Relaxed structures from a DFT study of Li on Zr's site in ZrO2 (P42/nmc)

They can include metastable forms and reference structures, such as a clean host or a free molecule. Learned potentials proposed many of the starting structures, and made any amorphous part.

A periodic cell (LiO40Zr19, charge +1, atomic moments summing to 1.7 μB), relaxed in r2SCAN:
60
Lattice="3.6008 7.2017 -5.2272 3.6008 7.2017 5.2272 7.2017 -3.6008 -5.2272" pbc="T T T"
O 9.933 2.92 -8.078
O 10.111 6.006 -7.954
O 8.009 4.576 -7.563
Zr 6.173 4.466 -6.621
Zr 9.692 4.522 -6.375
O 6.053 6.273 -5.742
O 9.791 2.64 -5.458
O 6.341 2.763 -5.465
O 13.555 9.809 -5.548
O 9.84 6.382 -5.353
O 4.444 4.375 -5.028
O 7.929 8.094 -4.952
O 7.994 0.933 -4.936
O 8.116 4.586 -4.937
O 11.758 8.039 -4.926
Zr 4.315 6.21 -4.131
Zr 8.118 -0.814 -3.97
Zr 11.842 6.159 -3.96
Zr 4.506 2.624 -3.94
Zr 7.992 2.729 -3.928
Zr 8.354 6.401 -3.779
Zr 7.993 9.846 -3.828
Zr 11.671 9.837 -3.844
O 6.201 6.596 -3.163
O 9.748 2.958 -2.896
O 9.851 9.964 -2.851
O 2.783 2.683 -2.756
O 6.258 2.715 -2.766
O 10.079 6.283 -2.764
O 6.206 9.902 -2.818
O 8.07 0.937 -2.353
O 4.571 4.672 -2.398
O 5.465 7.4 -2.387
O 8.213 8.064 -2.394
O 7.943 11.743 -2.402
O 4.534 0.676 -2.322
O 7.963 4.801 -2.298
O 11.772 8.238 -2.311
Zr 2.721 0.946 -1.252
Zr 6.323 0.882 -1.288
Zr 2.786 4.521 -1.342
Zr 9.885 4.474 -1.302
Zr 9.91 8.101 -1.266
Zr 6.23 11.453 -1.22
Zr 6.27 4.393 -1.15
Li 6.748 8.117 -0.989
O 6.292 2.607 -0.169
O 2.657 2.763 -0.208
O 6.494 6.277 -0.219
O 9.895 6.264 -0.21
O 6.305 9.774 -0.105
O 4.512 4.496 0.219
O 4.282 8.066 0.17
O 0.865 0.919 0.316
O 8.183 4.374 0.26
O 8.356 8.087 0.346
Zr 8.226 6.218 1.285
Zr 4.298 6.328 1.279
O 6.252 6.194 1.948
O 4.567 8.028 2.839

A periodic cell (LiO40Zr19, charge +2, atomic moments summing to 0.9 μB), relaxed in r2SCAN:
60
Lattice="3.6008 7.2017 -5.2272 3.6008 7.2017 5.2272 7.2017 -3.6008 -5.2272" pbc="T T T"
O 9.799 2.604 -8.052
O 8.157 4.502 -7.693
Zr 9.934 4.445 -6.675
Zr 6.416 4.475 -6.578
Zr 9.95 7.916 -6.427
O 6.332 2.77 -5.444
O 10.214 2.824 -5.405
O 10.263 6.102 -5.402
O 6.133 6.187 -5.443
O 13.387 10.104 -5.432
O 8.146 4.524 -5.055
O 8.116 7.92 -5.022
O 8.308 0.967 -4.912
O 11.865 8.106 -4.948
Zr 11.641 10.051 -4.017
Zr 8.169 -0.909 -3.934
Zr 8.076 2.743 -3.909
Zr 4.422 6.29 -3.909
Zr 8.081 9.757 -3.926
Zr 4.52 2.694 -3.818
Zr 7.987 6.224 -3.824
Zr 11.623 6.511 -3.678
O 6.299 2.85 -2.854
O 9.904 9.94 -2.856
O 6.344 -0.877 -2.786
O 9.878 2.612 -2.783
O 2.691 2.684 -2.805
O 6.254 6.144 -2.822
O 9.798 6.336 -2.772
O 6.299 10.09 -2.821
O 4.422 8.035 -2.608
O 8.073 8.155 -2.476
O 8.156 4.45 -2.381
O 4.561 0.925 -2.322
O 8.009 0.986 -2.338
O 4.449 4.506 -2.341
O 11.636 8.022 -2.251
O 8.144 11.806 -2.285
Li 6.271 8.091 -2.038
Zr 6.278 4.376 -1.381
Zr 6.233 11.841 -1.355
Zr 2.691 0.851 -1.315
Zr 2.688 4.538 -1.258
Zr 9.97 4.611 -1.349
Zr 9.702 8.16 -1.306
O 6.362 2.573 -0.253
O 2.824 2.668 -0.222
O 9.944 6.32 -0.18
O 5.223 8.053 -0.173
O 5.986 6.9 -0.137
O 5.902 9.23 -0.051
O 0.97 0.93 0.093
O 7.745 4.742 0.211
O 4.702 4.463 0.278
O 8.296 8.163 0.317
O 7.628 11.532 0.277
Zr 8.219 6.438 1.36
Zr 4.487 6.083 1.489
O 6.372 6.343 2.381
O 4.46 8.1 2.638

A periodic cell (LiO40Zr19, charge +3), relaxed in HSE06:
60
Lattice="3.6008 7.2017 -5.2272 3.6008 7.2017 5.2272 7.2017 -3.6008 -5.2272" pbc="T T T"
O 9.912 2.863 -8.057
O 9.951 6.107 -8.012
O 7.95 4.474 -7.666
Zr 9.625 4.516 -6.572
Zr 6.248 4.447 -6.528
O 6.068 6.212 -5.495
O 13.517 9.964 -5.495
O 6.295 2.732 -5.401
O 10.274 2.913 -5.439
O 10.101 6.191 -5.326
O 8.097 4.534 -5.055
O 8.035 7.982 -5.074
O 8.318 1.088 -4.983
O 11.877 8.058 -4.995
Zr 4.417 6.122 -4.055
Zr 8.155 -0.728 -4.012
Zr 11.68 9.967 -3.959
Zr 8.066 2.785 -3.853
Zr 8.042 9.754 -3.933
Zr 4.589 2.64 -3.822
Zr 8.033 6.305 -3.81
Zr 11.637 6.516 -3.613
O 2.723 2.601 -2.924
O 9.868 2.597 -2.854
O 6.228 6.187 -2.874
O 9.857 9.872 -2.85
O 6.311 10.173 -2.945
O 6.316 2.843 -2.808
O 9.832 6.377 -2.715
O 8.078 8.106 -2.516
O 4.615 0.874 -2.382
O 7.971 0.914 -2.408
O 4.448 4.505 -2.416
O 8.143 4.534 -2.354
O 8.152 11.819 -2.411
O 11.72 8.134 -2.346
O 4.713 8.268 -1.822
Zr 6.247 11.824 -1.476
Zr 2.707 0.857 -1.358
Li 6.764 7.507 -1.45
Zr 9.736 8.192 -1.351
Zr 6.269 4.519 -1.319
Zr 6.34 0.782 -1.197
Zr 2.771 4.599 -1.214
Zr 9.913 4.616 -1.206
O 5.061 8.381 -0.588
O 2.639 2.687 -0.328
O 5.761 9.41 -0.302
O 6.38 2.617 -0.216
O 9.983 6.435 -0.183
O 6.202 6.259 -0.11
O 4.49 4.394 0.213
O 8.122 4.567 0.228
O 8.111 8.143 0.205
O 7.754 11.473 0.156
O 0.869 0.919 0.463
Zr 8.094 6.383 1.293
Zr 4.561 6.107 1.374
O 6.341 6.431 2.403
O 4.427 8.137 2.771

A periodic cell (LiO40Zr19, charge +2, net moment 1 μB), relaxed in HSE06:
60
Lattice="3.6008 7.2017 -5.2272 3.6008 7.2017 5.2272 7.2017 -3.6008 -5.2272" pbc="T T T"
O 9.925 2.863 -8.061
O 7.957 4.472 -7.63
Zr 9.664 4.551 -6.573
Zr 6.256 4.445 -6.51
O 10.309 2.937 -5.456
O 6.102 6.206 -5.486
O 13.578 9.936 -5.52
O 6.305 2.721 -5.409
O 10.102 6.232 -5.372
O 8.127 4.527 -5.024
O 8.033 7.988 -5.048
O 8.329 1.086 -4.946
O 11.816 8.153 -4.947
Zr 8.141 -0.756 -3.991
Zr 4.431 6.11 -4.045
Zr 8.058 9.749 -3.929
Zr 11.691 9.966 -3.93
Zr 4.576 2.604 -3.831
Zr 8.057 2.778 -3.838
Zr 8 6.306 -3.809
Zr 11.632 6.538 -3.657
O 2.703 2.568 -2.973
O 6.331 10.202 -2.995
O 9.867 2.572 -2.871
O 6.221 6.147 -2.879
O 6.295 -1.059 -2.839
O 6.306 2.767 -2.807
O 9.817 6.372 -2.761
O 9.86 9.853 -2.844
O 8.047 8.101 -2.481
O 4.569 0.89 -2.35
O 7.98 0.888 -2.37
O 4.433 4.472 -2.4
O 8.168 11.809 -2.403
O 8.13 4.508 -2.329
O 11.723 8.113 -2.324
O 4.669 8.409 -1.87
Zr 6.257 11.794 -1.471
Zr 2.681 0.865 -1.36
Li 6.701 7.458 -1.405
Zr 6.239 4.513 -1.295
Zr 9.726 8.161 -1.349
Zr 6.31 0.837 -1.215
Zr 2.757 4.607 -1.191
Zr 9.91 4.584 -1.221
O 5.165 8.518 -0.648
O 2.609 2.681 -0.364
O 5.757 9.653 -0.375
O 6.328 2.661 -0.212
O 10.042 6.404 -0.236
O 6.233 6.158 -0.091
O 4.426 4.382 0.223
O 8.155 8.102 0.232
O 7.795 11.465 0.165
O 8.208 4.532 0.258
O 0.896 0.897 0.49
Zr 8.072 6.345 1.295
Zr 4.571 6.095 1.361
O 6.337 6.421 2.407
O 4.422 8.12 2.77

A periodic cell (LiO40Zr19, charge +1, net moment 2 μB), relaxed in HSE06:
60
Lattice="3.6008 7.2017 -5.2272 3.6008 7.2017 5.2272 7.2017 -3.6008 -5.2272" pbc="T T T"
O 9.85 2.605 -8.069
O 8.067 4.421 -7.606
Zr 9.909 4.513 -6.725
Zr 6.349 4.485 -6.481
O 10.343 2.916 -5.482
O 6.194 6.276 -5.469
O 13.484 10.025 -5.479
O 6.311 2.743 -5.4
O 10.226 6.146 -5.43
O 8.116 4.51 -4.981
O 8.192 7.934 -4.985
O 8.388 1.024 -4.862
O 4.225 4.404 -4.946
O 11.914 8.083 -4.909
Zr 4.404 6.362 -3.995
Zr 8.13 -0.875 -3.907
Zr 8.034 9.699 -3.929
Zr 11.645 9.951 -3.93
Zr 8.058 2.748 -3.847
Zr 7.933 6.229 -3.833
Zr 4.597 2.737 -3.748
Zr 11.544 6.53 -3.631
O 2.652 2.614 -3.017
O 6.31 10.175 -2.956
O 9.88 2.625 -2.853
O 6.166 6.022 -2.918
O 6.249 -0.876 -2.838
O 6.348 2.713 -2.771
O 9.734 6.367 -2.757
O 9.823 9.852 -2.823
O 4.433 8.087 -2.579
O 7.922 8.094 -2.423
O 8.04 0.892 -2.286
O 4.51 0.965 -2.298
O 8.1 4.495 -2.313
O 8.179 11.871 -2.294
O 4.454 4.33 -2.23
O 11.62 8.041 -2.228
Li 6.19 7.511 -1.75
Zr 2.609 0.888 -1.404
Zr 6.289 11.909 -1.411
Zr 6.287 0.808 -1.25
Zr 9.886 4.629 -1.275
Zr 9.607 8.17 -1.325
Zr 6.26 4.514 -1.216
Zr 2.714 4.579 -1.19
O 6.29 9.526 -0.558
O 2.738 2.638 -0.329
O 6.388 2.626 -0.194
O 9.955 6.4 -0.217
O 5.405 8.79 -0.231
O 6.166 6.273 -0.144
O 0.898 0.943 0.11
O 4.486 4.367 0.328
O 8.099 4.568 0.278
O 8.206 8.179 0.327
Zr 8.065 6.413 1.268
Zr 4.577 6.088 1.363
O 6.358 6.385 2.41
O 4.403 8.138 2.659

A periodic cell (LiO40Zr19, net moment 1 μB), relaxed in HSE06:
60
Lattice="3.6008 7.2017 -5.2272 3.6008 7.2017 5.2272 7.2017 -3.6008 -5.2272" pbc="T T T"
O 9.849 2.615 -8.108
O 8.107 4.465 -7.615
Zr 9.92 4.539 -6.677
Zr 6.372 4.489 -6.54
O 6.359 2.756 -5.465
O 10.159 2.827 -5.509
O 6.158 6.251 -5.501
O 10.059 6.28 -5.485
O 13.555 10.021 -5.506
O 8.126 4.531 -4.989
O 8.079 8.015 -5.013
O 8.324 0.976 -4.883
O 11.931 8.11 -4.938
Zr 11.68 9.956 -3.96
Zr 8.153 -0.867 -3.875
Zr 8.126 2.747 -3.901
Zr 4.442 6.347 -3.923
Zr 8.031 6.281 -3.88
Zr 8.032 9.765 -3.901
Zr 4.589 2.735 -3.799
Zr 11.627 6.511 -3.733
O 6.287 -0.854 -2.885
O 9.947 2.64 -2.89
O 2.693 2.726 -2.939
O 6.355 2.754 -2.853
O 6.264 6.093 -2.942
O 9.871 9.901 -2.874
O 6.32 10.15 -2.855
O 9.815 6.351 -2.829
O 4.431 8.046 -2.486
O 8.034 8.116 -2.456
O 8.21 11.848 -2.37
O 4.517 0.982 -2.333
O 8.064 0.968 -2.307
O 4.495 4.457 -2.3
O 8.155 4.486 -2.33
O 11.635 8.069 -2.269
Li 6.288 7.678 -1.645
Zr 6.334 11.906 -1.429
Zr 2.652 0.886 -1.324
Zr 6.292 0.863 -1.303
Zr 2.699 4.542 -1.255
Zr 6.321 4.526 -1.283
Zr 9.929 4.626 -1.268
Zr 9.691 8.183 -1.342
O 2.731 2.672 -0.278
O 9.929 6.41 -0.254
O 6.392 2.646 -0.246
O 6.269 6.221 -0.178
O 5.656 8.976 -0.23
O 0.93 0.961 0.242
O 7.781 11.533 0.214
O 4.502 4.397 0.276
O 8.156 4.555 0.272
O 8.199 8.216 0.289
O 4.729 8.266 0.366
Zr 8.088 6.424 1.224
Zr 4.622 6.118 1.282
O 6.372 6.408 2.369
O 4.471 8.183 2.868

A periodic cell (LiO40Zr19, charge -1), relaxed in HSE06:
60
Lattice="3.6008 7.2017 -5.2272 3.6008 7.2017 5.2272 7.2017 -3.6008 -5.2272" pbc="T T T"
O 9.974 2.911 -8.139
O 8.002 4.49 -7.631
Zr 6.243 4.489 -6.552
Zr 9.705 4.564 -6.489
O 6.368 2.694 -5.599
O 13.596 9.835 -5.555
O 9.834 2.71 -5.532
O 6.275 6.285 -5.524
O 9.84 6.401 -5.545
O 8.113 0.949 -5.011
O 4.578 4.411 -5.021
O 8.123 4.55 -4.991
O 8.031 8.152 -5.016
O 11.688 8.166 -5.005
O 4.599 8.073 -4.725
Zr 8.084 -0.803 -4.022
Zr 4.464 2.609 -3.982
Zr 8.091 2.736 -3.962
Zr 4.521 6.163 -4.001
Zr 8.081 6.397 -3.89
Zr 11.78 6.43 -3.93
Zr 8.021 9.855 -3.877
Zr 11.735 9.965 -3.928
O 6.267 2.712 -2.965
O 9.884 2.742 -2.953
O 9.928 6.32 -2.96
O 9.888 9.905 -2.963
O 6.372 -1.145 -2.936
O 2.719 2.629 -2.854
O 6.261 6.187 -2.933
O 6.232 10.019 -2.918
O 8.129 8.093 -2.451
O 4.52 0.826 -2.381
O 8.037 0.921 -2.388
O 4.43 4.531 -2.379
O 8.097 4.515 -2.356
O 11.763 8.129 -2.433
O 8.076 11.718 -2.385
Zr 9.881 4.44 -1.35
Zr 6.255 4.621 -1.36
Zr 9.851 8.08 -1.4
Zr 2.701 0.887 -1.315
Zr 6.29 1.005 -1.314
Zr 2.692 4.519 -1.275
Zr 6.24 11.565 -1.326
Li 6.588 8.061 -1.155
O 4.593 8.089 -1.149
O 10.055 6.274 -0.386
O 2.627 2.707 -0.302
O 6.321 2.776 -0.332
O 6.337 6.182 -0.121
O 6.286 9.956 -0.143
O 4.403 4.472 0.248
O 8.269 4.492 0.242
O 8.299 8.046 0.264
O 4.391 8.11 0.287
Zr 4.528 6.193 1.313
Zr 8.063 6.276 1.278
O 6.285 6.312 2.373
O 4.505 8.08 2.909

A periodic cell (LiO40Zr19, charge -2, net moment 1 μB), relaxed in HSE06:
60
Lattice="3.6008 7.2017 -5.2272 3.6008 7.2017 5.2272 7.2017 -3.6008 -5.2272" pbc="T T T"
O 9.889 2.706 -8.143
O 8.084 4.522 -7.566
Zr 6.304 4.511 -6.531
Zr 9.845 4.561 -6.483
O 6.355 2.707 -5.588
O 9.821 2.709 -5.559
O 6.272 6.323 -5.507
O 9.826 6.393 -5.55
O 13.559 9.844 -5.535
O 8.115 0.941 -4.962
O 4.554 4.442 -4.961
O 11.676 8.104 -4.97
O 8.046 8.167 -5.008
O 8.118 4.553 -4.946
O 4.528 8.08 -4.622
Zr 4.46 2.623 -3.977
Zr 11.736 6.3 -3.951
Zr 8.113 -0.796 -3.928
Zr 8.102 2.751 -3.935
Zr 4.528 6.183 -3.886
Zr 8.098 6.405 -3.91
Zr 8.081 9.909 -3.89
Zr 11.715 9.897 -3.941
O 6.271 2.654 -2.963
O 9.912 2.742 -2.955
O 6.318 -0.956 -2.919
O 2.696 2.656 -2.879
O 6.332 6.075 -2.945
O 9.9 6.244 -2.941
O 9.912 9.955 -2.946
O 6.31 10.11 -2.946
O 8.142 8.101 -2.453
O 4.497 0.888 -2.367
O 11.682 8.094 -2.374
O 8.09 0.923 -2.339
O 8.094 4.407 -2.301
O 4.449 4.508 -2.32
O 8.128 11.735 -2.321
O 4.55 8.055 -2.171
Zr 9.828 8.07 -1.353
Zr 2.739 0.908 -1.303
Zr 6.303 0.988 -1.347
Zr 9.866 4.431 -1.323
Zr 2.639 4.522 -1.303
Zr 6.27 4.625 -1.299
Li 6.477 8.089 -1.255
Zr 6.316 11.567 -1.295
O 10.023 6.256 -0.356
O 2.616 2.704 -0.301
O 6.311 2.748 -0.318
O 6.324 6.269 -0.179
O 6.304 9.895 -0.197
O 4.44 4.516 0.278
O 8.199 4.488 0.28
O 4.273 8.114 0.342
O 8.323 8.058 0.294
Zr 4.535 6.313 1.291
Zr 8.077 6.288 1.279
O 6.314 6.328 2.356
O 4.52 8.073 3.002

A periodic cell (LiO40Zr19, charge -3), relaxed in HSE06:
60
Lattice="3.6008 7.2017 -5.2272 3.6008 7.2017 5.2272 7.2017 -3.6008 -5.2272" pbc="T T T"
O 9.896 2.635 -8.154
O 8.152 4.511 -7.542
Zr 10.019 4.523 -6.563
Zr 6.367 4.507 -6.511
O 6.368 2.698 -5.571
O 9.841 2.701 -5.572
O 9.867 6.339 -5.575
O 6.324 6.327 -5.508
O 13.514 9.853 -5.532
O 8.097 8.129 -4.981
O 8.146 0.878 -4.895
O 4.557 4.492 -4.906
O 8.06 4.52 -4.896
O 11.643 8.104 -4.917
Zr 11.723 6.275 -3.959
Zr 8.12 -0.952 -3.907
Zr 4.456 2.68 -3.94
Zr 8.104 2.699 -3.92
Zr 4.522 6.316 -3.884
Zr 8.083 6.346 -3.904
Zr 8.083 9.882 -3.881
Zr 11.704 9.898 -3.923
O 9.927 2.748 -2.953
O 6.31 -0.839 -2.941
O 2.675 2.695 -2.866
O 6.282 2.66 -2.948
O 6.301 6.091 -2.948
O 9.896 6.243 -2.941
O 9.912 9.968 -2.925
O 6.303 10.108 -2.948
O 4.487 8.095 -2.427
O 8.121 8.105 -2.428
O 4.478 0.923 -2.336
O 8.109 0.973 -2.272
O 8.103 4.435 -2.273
O 4.463 4.46 -2.269
O 11.657 8.094 -2.312
O 8.145 11.742 -2.27
Zr 2.701 0.896 -1.311
Zr 6.302 0.959 -1.334
Zr 9.912 4.436 -1.335
Zr 2.642 4.493 -1.286
Zr 6.28 4.612 -1.287
Li 6.295 8.104 -1.294
Zr 9.79 8.075 -1.331
Zr 6.33 11.586 -1.284
O 2.681 2.671 -0.281
O 6.3 2.744 -0.301
O 9.945 6.259 -0.348
O 6.309 6.28 -0.193
O 6.3 9.913 -0.193
O 0.906 0.869 0.248
O 4.446 4.506 0.323
O 8.17 4.49 0.308
O 4.301 8.099 0.326
O 8.309 8.098 0.33
Zr 4.554 6.317 1.291
Zr 8.084 6.317 1.264
O 6.333 6.307 2.362
O 4.53 8.083 2.889

A periodic cell (LiO40Zr19, charge +1), relaxed in HSE06:
60
Lattice="3.6008 7.2017 -5.2272 3.6008 7.2017 5.2272 7.2017 -3.6008 -5.2272" pbc="T T T"
O 9.805 2.602 -8.096
O 8.183 4.487 -7.673
Zr 9.979 4.435 -6.699
Zr 6.442 4.493 -6.586
Zr 9.942 7.909 -6.448
O 6.374 2.772 -5.502
O 10.208 2.809 -5.466
O 10.266 6.107 -5.463
O 13.376 10.104 -5.475
O 6.136 6.19 -5.423
O 8.139 4.535 -5.022
O 8.119 7.924 -5.005
O 11.861 8.103 -4.952
O 8.295 0.964 -4.917
Zr 8.168 -0.92 -3.953
Zr 11.636 10.044 -4.027
Zr 8.056 2.746 -3.915
Zr 4.426 6.288 -3.916
Zr 8.053 9.756 -3.913
Zr 4.461 2.696 -3.801
Zr 7.978 6.221 -3.815
Zr 11.664 6.484 -3.713
O 6.266 2.911 -2.905
O 9.89 9.958 -2.891
O 6.335 -0.846 -2.835
O 9.891 2.636 -2.843
O 6.243 6.134 -2.844
O 9.82 6.307 -2.83
O 6.289 10.135 -2.837
O 2.691 2.753 -2.71
O 4.41 8.046 -2.672
O 8.075 8.149 -2.455
O 8.145 4.464 -2.355
O 4.543 0.946 -2.315
O 7.998 1.043 -2.334
O 4.44 4.536 -2.31
O 11.626 8.027 -2.28
O 8.157 11.861 -2.263
Li 6.24 8.039 -1.888
Zr 6.266 4.399 -1.37
Zr 9.99 4.609 -1.383
Zr 6.239 11.875 -1.384
Zr 2.689 0.838 -1.29
Zr 2.66 4.516 -1.267
Zr 9.721 8.165 -1.315
O 6.374 2.574 -0.299
O 2.805 2.654 -0.183
O 9.929 6.311 -0.237
O 6.049 6.782 -0.058
O 5.196 7.938 -0.113
O 0.959 0.93 0.072
O 5.87 9.164 0.073
O 7.735 4.726 0.244
O 4.697 4.44 0.316
O 8.37 8.185 0.347
O 7.605 11.524 0.288
Zr 8.181 6.454 1.342
Zr 4.545 6.109 1.455
O 6.403 6.332 2.456
O 4.502 8.106 2.672

A periodic cell (LiO40Zr19, charge +3), relaxed in DD-RSH-CAM:
60
Lattice="3.6008 7.2017 -5.2272 3.6008 7.2017 5.2272 7.2017 -3.6008 -5.2272" pbc="T T T"
O 9.897 2.886 -8.062
O 9.957 6.096 -7.992
O 7.91 4.476 -7.642
Zr 9.591 4.514 -6.584
Zr 6.221 4.453 -6.498
O 10.288 2.914 -5.463
O 6.045 6.232 -5.523
O 13.528 9.969 -5.51
O 6.29 2.728 -5.42
O 10.135 6.174 -5.334
O 8.053 7.978 -5.05
O 8.331 1.103 -4.964
O 8.095 4.539 -5.037
O 11.902 8.043 -4.984
Zr 4.416 6.138 -4.054
Zr 8.146 -0.721 -4.022
Zr 11.67 9.962 -3.965
Zr 8.022 9.747 -3.912
Zr 4.595 2.647 -3.826
Zr 8.064 2.792 -3.838
Zr 8.031 6.305 -3.795
Zr 11.629 6.524 -3.585
O 2.731 2.559 -2.962
O 6.296 10.201 -2.959
O 9.885 2.6 -2.875
O 6.225 6.174 -2.894
O 9.849 9.832 -2.866
O 6.314 2.876 -2.84
O 9.817 6.409 -2.717
O 8.05 8.11 -2.493
O 4.636 0.876 -2.365
O 7.968 0.946 -2.396
O 4.424 4.511 -2.413
O 8.163 11.807 -2.436
O 8.147 4.548 -2.331
O 11.737 8.118 -2.331
O 4.76 8.243 -1.822
Zr 6.255 11.865 -1.497
Zr 2.726 0.877 -1.389
Li 6.785 7.401 -1.444
Zr 9.719 8.195 -1.36
Zr 6.253 4.507 -1.31
Zr 6.349 0.769 -1.179
Zr 2.767 4.612 -1.196
Zr 9.905 4.629 -1.184
O 5.03 8.413 -0.614
O 2.619 2.68 -0.34
O 5.791 9.337 -0.321
O 6.423 2.62 -0.239
O 9.983 6.45 -0.182
O 6.202 6.218 -0.132
O 7.791 11.485 0.137
O 4.479 4.367 0.208
O 8.115 8.143 0.228
O 8.159 4.565 0.262
O 0.837 0.925 0.522
Zr 4.574 6.075 1.339
Zr 8.082 6.38 1.294
O 6.326 6.477 2.363
O 4.42 8.182 2.823

A periodic cell (LiO40Zr19, charge +2, net moment 1 μB), relaxed in DD-RSH-CAM:
60
Lattice="3.6008 7.2017 -5.2272 3.6008 7.2017 5.2272 7.2017 -3.6008 -5.2272" pbc="T T T"
O 9.915 2.866 -8.069
O 7.956 4.474 -7.611
Zr 9.668 4.555 -6.569
Zr 6.252 4.444 -6.504
O 10.31 2.933 -5.47
O 6.093 6.211 -5.504
O 13.59 9.937 -5.536
O 6.307 2.718 -5.422
O 10.102 6.236 -5.377
O 8.133 4.525 -5.014
O 8.031 7.989 -5.036
O 8.332 1.08 -4.932
O 11.816 8.159 -4.926
Zr 8.136 -0.761 -3.982
Zr 4.427 6.124 -4.042
Zr 8.056 9.742 -3.92
Zr 11.687 9.971 -3.927
Zr 4.573 2.607 -3.835
Zr 8.064 2.776 -3.84
Zr 8.013 6.306 -3.812
Zr 11.632 6.549 -3.651
O 2.697 2.55 -3
O 6.329 10.209 -3.002
O 9.875 2.561 -2.889
O 6.227 6.13 -2.899
O 9.862 9.845 -2.854
O 6.288 -1.054 -2.84
O 6.307 2.776 -2.825
O 9.82 6.374 -2.768
O 8.049 8.093 -2.471
O 7.986 0.892 -2.353
O 4.425 4.467 -2.389
O 8.172 11.814 -2.4
O 4.572 0.898 -2.339
O 8.13 4.501 -2.318
O 11.726 8.101 -2.308
O 4.665 8.416 -1.85
Zr 6.265 11.807 -1.479
Zr 2.682 0.866 -1.374
Li 6.691 7.443 -1.42
Zr 6.234 4.506 -1.306
Zr 9.722 8.159 -1.347
Zr 6.312 0.839 -1.212
Zr 2.756 4.601 -1.18
Zr 9.906 4.588 -1.221
O 5.172 8.536 -0.648
O 2.602 2.676 -0.375
O 5.742 9.657 -0.389
O 6.326 2.664 -0.225
O 10.047 6.405 -0.243
O 6.231 6.147 -0.111
O 4.419 4.376 0.236
O 8.168 8.1 0.246
O 7.799 11.472 0.171
O 8.223 4.532 0.277
O 0.892 0.9 0.516
Zr 4.575 6.085 1.346
Zr 8.07 6.343 1.297
O 6.332 6.432 2.385
O 4.419 8.13 2.797

A periodic cell (LiO40Zr19, charge +1, net moment 2 μB), relaxed in DD-RSH-CAM:
60
Lattice="3.6008 7.2017 -5.2272 3.6008 7.2017 5.2272 7.2017 -3.6008 -5.2272" pbc="T T T"
O 9.844 2.606 -8.084
O 8.067 4.42 -7.586
Zr 9.918 4.516 -6.723
Zr 6.346 4.488 -6.477
O 10.34 2.907 -5.496
O 6.192 6.284 -5.481
O 13.494 10.031 -5.498
O 6.308 2.746 -5.413
O 10.24 6.144 -5.441
O 8.105 4.51 -4.962
O 8.199 7.936 -4.967
O 8.386 1.02 -4.853
O 4.222 4.402 -4.935
O 11.913 8.088 -4.892
Zr 4.4 6.369 -4.003
Zr 8.133 -0.874 -3.901
Zr 8.034 9.698 -3.921
Zr 11.638 9.958 -3.936
Zr 8.06 2.746 -3.847
Zr 7.936 6.23 -3.832
Zr 4.593 2.738 -3.745
Zr 11.544 6.54 -3.629
O 2.647 2.598 -3.042
O 6.312 10.182 -2.967
O 9.881 2.623 -2.866
O 6.162 6.021 -2.93
O 6.246 -0.872 -2.846
O 6.349 2.714 -2.786
O 9.737 6.369 -2.767
O 9.829 9.846 -2.834
O 4.431 8.08 -2.577
O 7.927 8.091 -2.413
O 8.046 0.898 -2.269
O 4.514 0.966 -2.281
O 8.095 4.499 -2.301
O 8.176 11.882 -2.284
O 4.453 4.307 -2.21
O 11.621 8.031 -2.218
Li 6.191 7.491 -1.759
Zr 2.603 0.889 -1.418
Zr 6.291 11.927 -1.414
Zr 9.883 4.638 -1.276
Zr 9.604 8.174 -1.319
Zr 6.291 0.805 -1.242
Zr 6.257 4.505 -1.214
Zr 2.714 4.573 -1.187
O 6.291 9.522 -0.566
O 2.736 2.633 -0.342
O 6.387 2.628 -0.206
O 6.16 6.256 -0.156
O 9.95 6.402 -0.228
O 5.43 8.79 -0.227
O 0.897 0.949 0.119
O 4.478 4.363 0.345
O 8.106 4.569 0.293
O 8.214 8.182 0.343
Zr 8.065 6.416 1.269
Zr 4.578 6.083 1.354
O 6.351 6.395 2.392
O 4.393 8.149 2.67

A periodic cell (LiO40Zr19, net moment 1 μB), relaxed in DD-RSH-CAM:
60
Lattice="3.6008 7.2017 -5.2272 3.6008 7.2017 5.2272 7.2017 -3.6008 -5.2272" pbc="T T T"
O 9.846 2.608 -8.125
O 8.109 4.47 -7.599
Zr 9.92 4.535 -6.675
Zr 6.374 4.494 -6.536
O 6.362 2.757 -5.48
O 10.162 2.822 -5.526
O 6.164 6.255 -5.511
O 10.059 6.28 -5.499
O 13.567 10.023 -5.518
O 8.124 4.534 -4.974
O 8.083 8.015 -5.002
O 8.322 0.978 -4.873
O 11.929 8.108 -4.924
Zr 11.676 9.958 -3.959
Zr 8.154 -0.863 -3.877
Zr 8.128 2.748 -3.896
Zr 8.023 6.282 -3.873
Zr 4.439 6.359 -3.925
Zr 8.034 9.758 -3.902
Zr 4.589 2.74 -3.79
Zr 11.623 6.509 -3.723
O 2.692 2.716 -2.962
O 6.284 -0.845 -2.894
O 9.951 2.636 -2.909
O 6.361 2.76 -2.867
O 6.256 6.097 -2.949
O 9.874 9.898 -2.885
O 6.321 10.154 -2.866
O 9.809 6.349 -2.842
O 4.421 8.048 -2.481
O 8.033 8.122 -2.448
O 8.215 11.859 -2.358
O 4.522 0.988 -2.321
O 8.067 0.97 -2.294
O 4.492 4.436 -2.286
O 8.152 4.486 -2.318
O 11.638 8.054 -2.253
Li 6.283 7.66 -1.651
Zr 6.341 11.92 -1.435
Zr 2.654 0.887 -1.331
Zr 6.293 0.865 -1.305
Zr 2.701 4.54 -1.254
Zr 6.315 4.522 -1.289
Zr 9.925 4.635 -1.269
Zr 9.688 8.184 -1.344
O 2.73 2.671 -0.289
O 6.403 2.651 -0.261
O 9.924 6.412 -0.261
O 6.266 6.212 -0.187
O 5.636 8.94 -0.235
O 7.787 11.537 0.222
O 0.932 0.964 0.252
O 4.5 4.388 0.291
O 8.168 4.553 0.288
O 8.204 8.222 0.296
O 4.73 8.264 0.387
Zr 8.085 6.428 1.221
Zr 4.631 6.11 1.272
O 6.372 6.42 2.358
O 4.467 8.198 2.89
